Relaxed structures: Sc8P3I3

A uniaxial stress strained Sc8P3I3 along [001]. Positive strain is tensile. Indices refer to the conventional cell of the ordered crystal (C2/m). The atoms and the rest of the lattice relaxed, so that the only stress is the imposed one.

Sc8P3I3 (C2/m), -0.5% uniaxial strain along [001], relaxed in PBE:
{"group": "P-1", "cell": {"a": 3.751, "b": 7.037, "c": 12.974, "alpha": 78.77, "beta": 81.69, "gamma": 90.0}, "sites": [["I", "1a", 0, 0, 0], ["I", "2i", 0.1483, 0.7544, 0.7032], ["P", "1e", 0.5, 0.5, 0], ["P", "2i", 0.3819, 0.7664, 0.2361], ["Sc", "2i", 0.0648, 0.4006, 0.8706], ["Sc", "2i", 0.1814, 0.1675, 0.6374], ["Sc", "2i", 0.2976, 0.4706, 0.405], ["Sc", "2i", 0.432, 0.161, 0.1359]]}

Sc8P3I3 (C2/m), -1% uniaxial strain along [001], relaxed in PBE:
{"group": "P-1", "cell": {"a": 3.756, "b": 7.002, "c": 12.977, "alpha": 79.06, "beta": 81.69, "gamma": 90.0}, "sites": [["I", "1a", 0, 0, 0], ["I", "2i", 0.1483, 0.7531, 0.7036], ["P", "1e", 0.5, 0.5, 0], ["P", "2i", 0.3814, 0.7673, 0.2367], ["Sc", "2i", 0.065, 0.3999, 0.8705], ["Sc", "2i", 0.182, 0.1663, 0.6365], ["Sc", "2i", 0.2975, 0.4707, 0.4048], ["Sc", "2i", 0.4318, 0.1609, 0.1362]]}

Sc8P3I3 (C2/m), -1.5% uniaxial strain along [001], relaxed in PBE:
{"group": "P-1", "cell": {"a": 3.764, "b": 6.966, "c": 12.949, "alpha": 79.55, "beta": 81.66, "gamma": 90.0}, "sites": [["I", "1a", 0, 0, 0], ["I", "2i", 0.1479, 0.7507, 0.704], ["P", "1e", 0.5, 0.5, 0], ["P", "2i", 0.381, 0.7703, 0.238], ["Sc", "2i", 0.0652, 0.3984, 0.8698], ["Sc", "2i", 0.1829, 0.1632, 0.6342], ["Sc", "2i", 0.298, 0.4725, 0.4041], ["Sc", "2i", 0.4317, 0.1618, 0.1366]]}

Sc8P3I3 (C2/m), -1.5% uniaxial strain along [001], other dimensions held, relaxed in PBE:
{"group": "P-1", "cell": {"a": 3.747, "b": 6.966, "c": 12.956, "alpha": 78.7, "beta": 81.7, "gamma": 90.0}, "sites": [["I", "1a", 0, 0, 0], ["I", "2i", 0.1483, 0.7532, 0.7034], ["P", "1e", 0.5, 0.5, 0], ["P", "2i", 0.3815, 0.7669, 0.2369], ["Sc", "2i", 0.0649, 0.4, 0.8704], ["Sc", "2i", 0.1819, 0.1664, 0.6362], ["Sc", "2i", 0.2975, 0.4692, 0.4051], ["Sc", "2i", 0.4316, 0.1595, 0.1368]]}
